Relaxed structures: Mo3Ge2Si4

The amount of Bi in Mo3Ge2Si4 was varied, by putting it in place of one Ge atom in cells of 45 and 18 atoms. In each cell the atoms and the lattice relaxed.

Mo3Ge2Si4 (I4/mmm), relaxed in r2SCAN (our DFT code):
{"group": "I4/mmm", "cell": {"a": 3.241, "c": 23.835}, "sites": [["Ge", "4e", 0, 0, 0.056], ["Mo", "2b", 0, 0, 0.5], ["Mo", "4e", 0, 0, 0.1686], ["Si", "4e", 0, 0, 0.2777], ["Si", "4e", 0, 0, 0.3851]]}

Mo3Ge2Si4 (I4/mmm), relaxed in PBEsol (our DFT code):
{"group": "I4/mmm", "cell": {"a": 3.227, "c": 23.822}, "sites": [["Ge", "4e", 0, 0, 0.0561], ["Mo", "2b", 0, 0, 0.5], ["Mo", "4e", 0, 0, 0.1685], ["Si", "4e", 0, 0, 0.2777], ["Si", "4e", 0, 0, 0.3853]]}

Mo3Ge2Si4 (I4/mmm), relaxed in SG4 (VASP):
{"group": "I4/mmm", "cell": {"a": 3.224, "c": 23.819}, "sites": [["Ge", "4e", 0, 0, 0.0562], ["Mo", "2b", 0, 0, 0.5], ["Mo", "4e", 0, 0, 0.1685], ["Si", "4e", 0, 0, 0.2776], ["Si", "4e", 0, 0, 0.3854]]}

Mo3Ge2Si4 (I4/mmm), relaxed in r2SCAN+D3(BJ)-ATM (our DFT code):
{"group": "I4/mmm", "cell": {"a": 3.23, "c": 23.768}, "sites": [["Ge", "4e", 0, 0, 0.0561], ["Mo", "2b", 0, 0, 0.5], ["Mo", "4e", 0, 0, 0.1685], ["Si", "4e", 0, 0, 0.2777], ["Si", "4e", 0, 0, 0.3851]]}

Mo3Ge2Si4 (I4/mmm), relaxed in HSE06 (our DFT code):
{"group": "I4/mmm", "cell": {"a": 3.228, "c": 23.77}, "sites": [["Ge", "4e", 0, 0, 0.0558], ["Mo", "2b", 0, 0, 0.5], ["Mo", "4e", 0, 0, 0.1685], ["Si", "4e", 0, 0, 0.2779], ["Si", "4e", 0, 0, 0.3851]]}

Bi substituting for Ge in Mo3Ge2Si4 (I4/mmm), 10% Bi, relaxed in r2SCAN (our DFT code):
{"group": "I4", "cell": {"a": 7.287, "c": 24.011}, "sites": [["Bi", "2a", 0, 0, 0.8574], ["Ge", "2a", 0, 0, 0.7406], ["Ge", "8c", 0.0998, 0.2983, 0.3552], ["Ge", "8c", 0.1012, 0.2988, 0.2427], ["Mo", "2a", 0, 0, 0.2999], ["Mo", "2a", 0, 0, 0.631], ["Mo", "2a", 0, 0, 0.9716], ["Mo", "8c", 0.1003, 0.3001, 0.1311], ["Mo", "8c", 0.1015, 0.2991, 0.4691], ["Mo", "8c", 0.1018, 0.3062, 0.7976], ["Si", "2a", 0, 0, 0.0784], ["Si", "2a", 0, 0, 0.1845], ["Si", "2a", 0, 0, 0.4153], ["Si", "2a", 0, 0, 0.5229], ["Si", "8c", 0.0987, 0.2994, 0.0236], ["Si", "8c", 0.0996, 0.2995, 0.5779], ["Si", "8c", 0.1001, 0.3017, 0.6844], ["Si", "8c", 0.1041, 0.3123, 0.918]]}

Bi substituting for Ge in Mo3Ge2Si4 (I4/mmm), 10% Bi, relaxed in PBEsol (our DFT code):
{"group": "I4", "cell": {"a": 7.251, "c": 24.014}, "sites": [["Bi", "2a", 0, 0, 0.8574], ["Ge", "2a", 0, 0, 0.7407], ["Ge", "8c", 0.1002, 0.2984, 0.3552], ["Ge", "8c", 0.1014, 0.2987, 0.2427], ["Mo", "2a", 0, 0, 0.2999], ["Mo", "2a", 0, 0, 0.631], ["Mo", "2a", 0, 0, 0.9714], ["Mo", "8c", 0.1003, 0.3001, 0.1312], ["Mo", "8c", 0.1016, 0.299, 0.4691], ["Mo", "8c", 0.1018, 0.3064, 0.7976], ["Si", "2a", 0, 0, 0.0784], ["Si", "2a", 0, 0, 0.1848], ["Si", "2a", 0, 0, 0.415], ["Si", "2a", 0, 0, 0.5229], ["Si", "8c", 0.0987, 0.2995, 0.0236], ["Si", "8c", 0.0997, 0.2995, 0.5779], ["Si", "8c", 0.1, 0.3017, 0.6846], ["Si", "8c", 0.104, 0.3123, 0.9176]]}

Bi substituting for Ge in Mo3Ge2Si4 (I4/mmm), 10% Bi, relaxed in SG4 (VASP):
{"group": "I4", "cell": {"a": 7.244, "c": 24.003}, "sites": [["Bi", "2a", 0, 0, 0.2575], ["Ge", "2a", 0, 0, 0.1407], ["Ge", "8c", 0.1003, 0.2984, 0.7554], ["Ge", "8c", 0.1014, 0.2987, 0.6426], ["Mo", "2a", 0, 0, 0.0311], ["Mo", "2a", 0, 0, 0.3714], ["Mo", "2a", 0, 0, 0.6999], ["Mo", "8c", 0.1003, 0.3001, 0.5312], ["Mo", "8c", 0.1016, 0.299, 0.8691], ["Mo", "8c", 0.1018, 0.3064, 0.1977], ["Si", "2a", 0, 0, 0.4783], ["Si", "2a", 0, 0, 0.5848], ["Si", "2a", 0, 0, 0.8149], ["Si", "2a", 0, 0, 0.923], ["Si", "8c", 0.0988, 0.2995, 0.4236], ["Si", "8c", 0.0997, 0.2995, 0.9778], ["Si", "8c", 0.1, 0.3017, 0.0847], ["Si", "8c", 0.1039, 0.3123, 0.3175]]}

Bi substituting for Ge in Mo3Ge2Si4 (I4/mmm), 10% Bi, relaxed in r2SCAN+D3(BJ)-ATM (our DFT code):
{"group": "I4", "cell": {"a": 7.261, "c": 23.94}, "sites": [["Bi", "2a", 0, 0, 0.8575], ["Ge", "2a", 0, 0, 0.7406], ["Ge", "8c", 0.0999, 0.2983, 0.3553], ["Ge", "8c", 0.1013, 0.2987, 0.2427], ["Mo", "2a", 0, 0, 0.2999], ["Mo", "2a", 0, 0, 0.631], ["Mo", "2a", 0, 0, 0.9715], ["Mo", "8c", 0.1003, 0.3001, 0.1312], ["Mo", "8c", 0.1015, 0.2991, 0.4691], ["Mo", "8c", 0.1018, 0.3062, 0.7977], ["Si", "2a", 0, 0, 0.0784], ["Si", "2a", 0, 0, 0.1846], ["Si", "2a", 0, 0, 0.4152], ["Si", "2a", 0, 0, 0.5229], ["Si", "8c", 0.0987, 0.2995, 0.0236], ["Si", "8c", 0.0997, 0.2995, 0.5779], ["Si", "8c", 0.1001, 0.3017, 0.6845], ["Si", "8c", 0.104, 0.3123, 0.9178]]}

Bi substituting for Ge in Mo3Ge2Si4 (I4/mmm), 10% Bi, relaxed in HSE06 (our DFT code):
{"group": "I4", "cell": {"a": 7.257, "c": 23.923}, "sites": [["Bi", "2a", 0, 0, 0.8574], ["Ge", "2a", 0, 0, 0.7408], ["Ge", "8c", 0.0998, 0.2984, 0.355], ["Ge", "8c", 0.1011, 0.2988, 0.2429], ["Mo", "2a", 0, 0, 0.2999], ["Mo", "2a", 0, 0, 0.631], ["Mo", "2a", 0, 0, 0.9715], ["Mo", "8c", 0.1003, 0.3001, 0.1312], ["Mo", "8c", 0.1015, 0.2992, 0.469], ["Mo", "8c", 0.1017, 0.3056, 0.7978], ["Si", "2a", 0, 0, 0.0787], ["Si", "2a", 0, 0, 0.1845], ["Si", "2a", 0, 0, 0.4153], ["Si", "2a", 0, 0, 0.5226], ["Si", "8c", 0.0986, 0.2992, 0.0234], ["Si", "8c", 0.0996, 0.2995, 0.5781], ["Si", "8c", 0.1001, 0.3017, 0.6843], ["Si", "8c", 0.1041, 0.3121, 0.9179]]}

Bi substituting for Ge in Mo3Ge2Si4 (I4/mmm), 25% Bi, relaxed in r2SCAN (our DFT code):
18
Lattice="-3.2752 3.2752 0 -3.2758 -3.2758 0 1.6379 1.6379 12.2542" pbc="T T T"
Ge -3.275 0 1.305
Bi 0 0 1.379
Si -1.638 -1.638 3.038
Si -1.638 1.638 3.04
Mo -3.275 0 4.178
Mo 0 0 4.23
Si -1.638 -1.638 5.537
Si -1.638 1.638 5.541
Si -3.276 0 6.82
Si 0 0 6.833
Mo -1.638 -1.638 8.09
Mo -1.638 1.638 8.093
Si -3.275 0 9.385
Si 0 0 9.388
Ge -1.638 -1.638 10.74
Ge -1.638 1.638 10.79
Mo -3.275 0 12.077
Mo 0 0 12.077

Bi substituting for Ge in Mo3Ge2Si4 (I4/mmm), 25% Bi, relaxed in PBEsol (our DFT code):
18
Lattice="-3.2587 3.2587 0 -3.2588 -3.2588 0 1.6294 1.6294 12.2391" pbc="T T T"
Ge -3.259 0 1.313
Bi 0 0 1.377
Si -1.629 -1.629 3.019
Si -1.629 1.629 3.02
Mo -3.259 0 4.167
Mo 0 0 4.221
Si -1.629 -1.629 5.527
Si -1.629 1.629 5.531
Si -3.259 0 6.811
Si 0 0 6.823
Mo -1.629 -1.629 8.082
Mo -1.629 1.629 8.086
Si -3.259 0 9.381
Si 0 0 9.383
Ge -1.629 -1.629 10.732
Ge -1.629 1.629 10.782
Mo -3.259 0 12.069
Mo 0 0 12.069

Bi substituting for Ge in Mo3Ge2Si4 (I4/mmm), 25% Bi, relaxed in SG4 (VASP):
18
Lattice="-3.2557 3.2557 0 -3.2559 -3.2559 0 1.6279 1.6279 12.2279" pbc="T T T"
Ge -3.256 0 1.318
Bi 0 0 1.378
Si -1.628 -1.628 3.008
Si -1.628 1.628 3.009
Mo -3.256 0 4.16
Mo 0 0 4.215
Si -1.628 -1.628 5.521
Si -1.628 1.628 5.524
Si -3.256 0 6.802
Si 0 0 6.815
Mo -1.628 -1.628 8.076
Mo -1.628 1.628 8.08
Si -3.256 0 9.375
Si 0 0 9.378
Ge -1.628 -1.628 10.722
Ge -1.628 1.628 10.772
Mo -3.256 0 12.063
Mo 0 0 12.063

Bi substituting for Ge in Mo3Ge2Si4 (I4/mmm), 25% Bi, relaxed in r2SCAN+D3(BJ)-ATM (our DFT code):
18
Lattice="-3.2635 3.2635 0 -3.2641 -3.2641 0 1.632 1.632 12.2112" pbc="T T T"
Ge -3.264 0 1.307
Bi 0 0 1.376
Si -1.632 -1.632 3.02
Si -1.632 1.632 3.022
Mo -3.264 0 4.16
Mo 0 0 4.213
Si -1.632 -1.632 5.516
Si -1.632 1.632 5.52
Si -3.264 0 6.795
Si 0 0 6.808
Mo -1.632 -1.632 8.062
Mo -1.632 1.632 8.066
Si -3.264 0 9.355
Si 0 0 9.357
Ge -1.632 -1.632 10.703
Ge -1.632 1.632 10.753
Mo -3.264 0 12.04
Mo 0 0 12.04

Bi substituting for Ge in Mo3Ge2Si4 (I4/mmm), 25% Bi, relaxed in HSE06 (our DFT code):
18
Lattice="-3.2608 3.2608 0 -3.2612 -3.2612 0 1.6306 1.6306 12.1982" pbc="T T T"
Ge -3.261 0 1.306
Bi 0 0 1.371
Si -1.631 -1.631 3.011
Si -1.63 1.63 3.012
Mo -3.261 0 4.15
Mo 0 0 4.203
Si -1.631 -1.631 5.504
Si -1.63 1.63 5.508
Si -3.261 0 6.794
Si 0 0 6.806
Mo -1.631 -1.631 8.054
Mo -1.63 1.63 8.058
Si -3.261 0 9.343
Si 0 0 9.346
Ge -1.631 -1.631 10.699
Ge -1.63 1.63 10.749
Mo -3.261 0 12.035
Mo 0 0 12.034
